Relaxed structures: CdSn3O4

In CdSn3O4, every Cd atom was replaced by Mg, Cu or Zn. Each began in the structure of CdSn3O4, and the atoms and the lattice relaxed within its symmetry.

CdSn3O4 (Pmm2), unstable to distortion according to a learned potential, relaxed in PBE+D3(BJ) (our DFT code):
{"group": "Pmm2", "cell": {"a": 3.822, "b": 7.747, "c": 4.638}, "sites": [["Cd", "1a", 0, 0, 0.2461], ["O", "1c", 0.5, 0, 0.0054], ["O", "1d", 0.5, 0.5, 0.9882], ["O", "2g", 0, 0.26, 0.9959], ["Sn", "1b", 0, 0.5, 0.2409], ["Sn", "2h", 0.5, 0.2439, 0.7638]]}

CdSn3O4 (Pmm2), unstable to distortion according to a learned potential, relaxed in PBE+D3 (CP2K):
{"group": "Pmm2", "cell": {"a": 3.986, "b": 7.802, "c": 4.782}, "sites": [["Cd", "1a", 0, 0, 0.2162], ["O", "1c", 0.5, 0, 0.0127], ["O", "1d", 0.5, 0.5, 0.0048], ["O", "2g", 0, 0.2616, 0.9921], ["Sn", "1b", 0, 0.5, 0.2431], ["Sn", "2h", 0.5, 0.2501, 0.7695]]}

MgSn3O4 (Pmm2), relaxed in r2SCAN+D3(BJ) (our DFT code):
{"group": "Pmm2", "cell": {"a": 3.777, "b": 7.6, "c": 4.767}, "sites": [["Mg", "1a", 0, 0, 0.1365], ["O", "1c", 0.5, 0, 0.0148], ["O", "1d", 0.5, 0.5, 0.008], ["O", "2g", 0, 0.2539, 0.0143], ["Sn", "1b", 0, 0.5, 0.2527], ["Sn", "2h", 0.5, 0.2498, 0.7797]]}

MgSn3O4 (Pmm2), relaxed in PBE+D3(BJ) (our DFT code):
{"group": "Pmm2", "cell": {"a": 3.806, "b": 7.744, "c": 4.714}, "sites": [["Mg", "1a", 0, 0, 0.1286], ["O", "1c", 0.5, 0, 0.0065], ["O", "1d", 0.5, 0.5, 0.0121], ["O", "2g", 0, 0.2529, 0.0198], ["Sn", "1b", 0, 0.5, 0.2623], ["Sn", "2h", 0.5, 0.2527, 0.7755]]}

CuSn3O4 (Pmm2), relaxed in PBE+D3 (CP2K):
{"group": "Pmm2", "cell": {"a": 3.972, "b": 7.565, "c": 4.726}, "sites": [["Cu", "1a", 0, 0, 0.0945], ["O", "1c", 0.5, 0, 0.0368], ["O", "1d", 0.5, 0.5, 0.032], ["O", "2g", 0, 0.2505, 0.0097], ["Sn", "1b", 0, 0.5, 0.2748], ["Sn", "2h", 0.5, 0.2527, 0.7712]]}

ZnSn3O4 (Pmm2), relaxed in PBE+D3 (CP2K):
{"group": "Pmm2", "cell": {"a": 3.896, "b": 7.805, "c": 4.761}, "sites": [["O", "1c", 0.5, 0, 0.0143], ["O", "1d", 0.5, 0.5, 0.0158], ["O", "2g", 0, 0.2512, 0.0151], ["Sn", "1b", 0, 0.5, 0.2642], ["Sn", "2h", 0.5, 0.2531, 0.772], ["Zn", "1a", 0, 0, 0.1314]]}

CuSn3O4 (Pmm2), held on the lattice of CdSn3O4, relaxed in r2SCAN+D3(BJ) (our DFT code):
{"group": "Pmm2", "cell": {"a": 3.746, "b": 7.692, "c": 4.662}, "sites": [["Cu", "1a", 0, 0, 0.0923], ["O", "1c", 0.5, 0, 0.0234], ["O", "1d", 0.5, 0.5, 0.0162], ["O", "2g", 0, 0.25, 0.0231], ["Sn", "1b", 0, 0.5, 0.2685], ["Sn", "2h", 0.5, 0.2515, 0.7766]]}

CuSn3O4 (Pmm2), held on the lattice of CdSn3O4, relaxed in PBE+D3(BJ) (our DFT code):
{"group": "Pmm2", "cell": {"a": 3.822, "b": 7.747, "c": 4.638}, "sites": [["Cu", "1a", 0, 0, 0.0904], ["O", "1c", 0.5, 0, 0.0215], ["O", "1d", 0.5, 0.5, 0.0219], ["O", "2g", 0, 0.2488, 0.0224], ["Sn", "1b", 0, 0.5, 0.2752], ["Sn", "2h", 0.5, 0.2528, 0.7731]]}

CuSn3O4 (Pmm2), held on the lattice of CdSn3O4, relaxed in PBE+D3 (CP2K):
{"group": "Pmm2", "cell": {"a": 3.986, "b": 7.803, "c": 4.782}, "sites": [["Cu", "1a", 0, 0, 0.0859], ["O", "1c", 0.5, 0, 0.0267], ["O", "1d", 0.5, 0.5, 0.0284], ["O", "2g", 0, 0.2468, 0.0163], ["Sn", "1b", 0, 0.5, 0.2702], ["Sn", "2h", 0.5, 0.2529, 0.7781]]}
